Relaxed structures: ZnIn2

In ZnIn2, every In atom was replaced by Mg or Tl. Each began in the structure of ZnIn2, and the atoms and the lattice relaxed within its symmetry.

ZnIn2 (I4/mcm), relaxed in PBEsol (our DFT code):
{"group": "I4/mcm", "cell": {"a": 6.889, "c": 5.464}, "sites": [["In", "8h", 0.1566, 0.3434, 0.5], ["Zn", "4a", 0, 0, 0.25]]}

ZnIn2 (I4/mcm), relaxed in LDA (VASP):
{"group": "I4/mcm", "cell": {"a": 6.799, "c": 5.4}, "sites": [["In", "8h", 0.1566, 0.3434, 0.5], ["Zn", "4a", 0, 0, 0.25]]}

ZnIn2 (I4/mcm), relaxed in r2SCAN (our DFT code):
{"group": "I4/mcm", "cell": {"a": 6.933, "c": 5.511}, "sites": [["In", "8h", 0.1568, 0.3432, 0.5], ["Zn", "4a", 0, 0, 0.25]]}

ZnIn2 (I4/mcm), relaxed in HSE06 (our DFT code):
{"group": "I4/mcm", "cell": {"a": 7.022, "c": 5.507}, "sites": [["In", "8h", 0.156, 0.344, 0.5], ["Zn", "4a", 0, 0, 0.25]]}

ZnIn2 (I4/mcm), relaxed in HSE12s+SOC (our DFT code):
{"group": "I4/mcm", "cell": {"a": 7.027, "c": 5.514}, "sites": [["In", "8h", 0.1558, 0.3442, 0.5], ["Zn", "4a", 0, 0, 0.25]]}

ZnIn2 (I4/mcm), relaxed in vdW-DF-cx (SIESTA):
{"group": "I4/mcm", "cell": {"a": 6.973, "c": 5.458}, "sites": [["In", "8h", 0.1561, 0.3439, 0.5], ["Zn", "4a", 0, 0, 0.25]]}

ZnMg2 (I4/mcm), relaxed in PBEsol (our DFT code):
{"group": "I4/mcm", "cell": {"a": 6.628, "c": 5.279}, "sites": [["Mg", "8h", 0.1631, 0.3369, 0.5], ["Zn", "4a", 0, 0, 0.25]]}

ZnMg2 (I4/mcm), relaxed in LDA (VASP):
{"group": "I4/mcm", "cell": {"a": 6.524, "c": 5.231}, "sites": [["Mg", "8h", 0.1641, 0.3359, 0.5], ["Zn", "4a", 0, 0, 0.25]]}

ZnMg2 (I4/mcm), relaxed in r2SCAN (our DFT code):
{"group": "I4/mcm", "cell": {"a": 6.616, "c": 5.33}, "sites": [["Mg", "8h", 0.1645, 0.3355, 0.5], ["Zn", "4a", 0, 0, 0.25]]}

ZnMg2 (I4/mcm), relaxed in HSE06 (our DFT code):
{"group": "I4/mcm", "cell": {"a": 6.689, "c": 5.393}, "sites": [["Mg", "8h", 0.1644, 0.3356, 0.5], ["Zn", "4a", 0, 0, 0.25]]}

ZnMg2 (I4/mcm), relaxed in HSE12s+SOC (our DFT code):
{"group": "I4/mcm", "cell": {"a": 6.751, "c": 5.339}, "sites": [["Mg", "8h", 0.162, 0.338, 0.5], ["Zn", "4a", 0, 0, 0.25]]}

ZnMg2 (I4/mcm), relaxed in vdW-DF-cx (SIESTA):
{"group": "I4/mcm", "cell": {"a": 6.695, "c": 5.166}, "sites": [["Mg", "8h", 0.1593, 0.3407, 0.5], ["Zn", "4a", 0, 0, 0.25]]}

ZnTl2 (I4/mcm), relaxed in LDA (VASP):
{"group": "I4/mcm", "cell": {"a": 7.174, "c": 5.309}, "sites": [["Tl", "8h", 0.1566, 0.3434, 0.5], ["Zn", "4a", 0, 0, 0.25]]}

ZnTl2 (I4/mcm), relaxed in r2SCAN (our DFT code) (doubtful: it relaxed to a cell whose proportions differ from the given one's by over 8%):
{"group": "I4/mcm", "cell": {"a": 7.723, "c": 5.087}, "sites": [["Tl", "8h", 0.1543, 0.3457, 0.5], ["Zn", "4a", 0, 0, 0.25]]}

ZnTl2 (I4/mcm), relaxed in HSE06 (our DFT code):
{"group": "I4/mcm", "cell": {"a": 7.605, "c": 5.268}, "sites": [["Tl", "8h", 0.1545, 0.3455, 0.5], ["Zn", "4a", 0, 0, 0.25]]}

ZnTl2 (I4/mcm), relaxed in HSE12s+SOC (our DFT code):
{"group": "I4/mcm", "cell": {"a": 7.527, "c": 5.305}, "sites": [["Tl", "8h", 0.1546, 0.3454, 0.5], ["Zn", "4a", 0, 0, 0.25]]}

ZnTl2 (I4/mcm), relaxed in vdW-DF-cx (SIESTA):
{"group": "I4/mcm", "cell": {"a": 7.313, "c": 5.42}, "sites": [["Tl", "8h", 0.1569, 0.3431, 0.5], ["Zn", "4a", 0, 0, 0.25]]}

ZnTl2 (I4/mcm), held on the lattice of ZnIn2, relaxed in PBEsol (our DFT code):
{"group": "I4/mcm", "cell": {"a": 6.888, "c": 5.464}, "sites": [["Tl", "8h", 0.1576, 0.3424, 0.5], ["Zn", "4a", 0, 0, 0.25]]}

ZnTl2 (I4/mcm), held on the lattice of ZnIn2, relaxed in LDA (VASP):
{"group": "I4/mcm", "cell": {"a": 6.8, "c": 5.4}, "sites": [["Tl", "8h", 0.1576, 0.3424, 0.5], ["Zn", "4a", 0, 0, 0.25]]}

ZnTl2 (I4/mcm), held on the lattice of ZnIn2, relaxed in r2SCAN (our DFT code):
{"group": "I4/mcm", "cell": {"a": 6.935, "c": 5.509}, "sites": [["Tl", "8h", 0.1578, 0.3422, 0.5], ["Zn", "4a", 0, 0, 0.25]]}

ZnTl2 (I4/mcm), held on the lattice of ZnIn2, relaxed in HSE06 (our DFT code):
{"group": "I4/mcm", "cell": {"a": 7.022, "c": 5.506}, "sites": [["Tl", "8h", 0.1569, 0.3431, 0.5], ["Zn", "4a", 0, 0, 0.25]]}

ZnTl2 (I4/mcm), held on the lattice of ZnIn2, relaxed in HSE12s+SOC (our DFT code):
{"group": "I4/mcm", "cell": {"a": 7.027, "c": 5.513}, "sites": [["Tl", "8h", 0.1569, 0.3431, 0.5], ["Zn", "4a", 0, 0, 0.25]]}

ZnTl2 (I4/mcm), held on the lattice of ZnIn2, relaxed in vdW-DF-cx (SIESTA):
{"group": "I4/mcm", "cell": {"a": 6.972, "c": 5.459}, "sites": [["Tl", "8h", 0.1573, 0.3427, 0.5], ["Zn", "4a", 0, 0, 0.25]]}
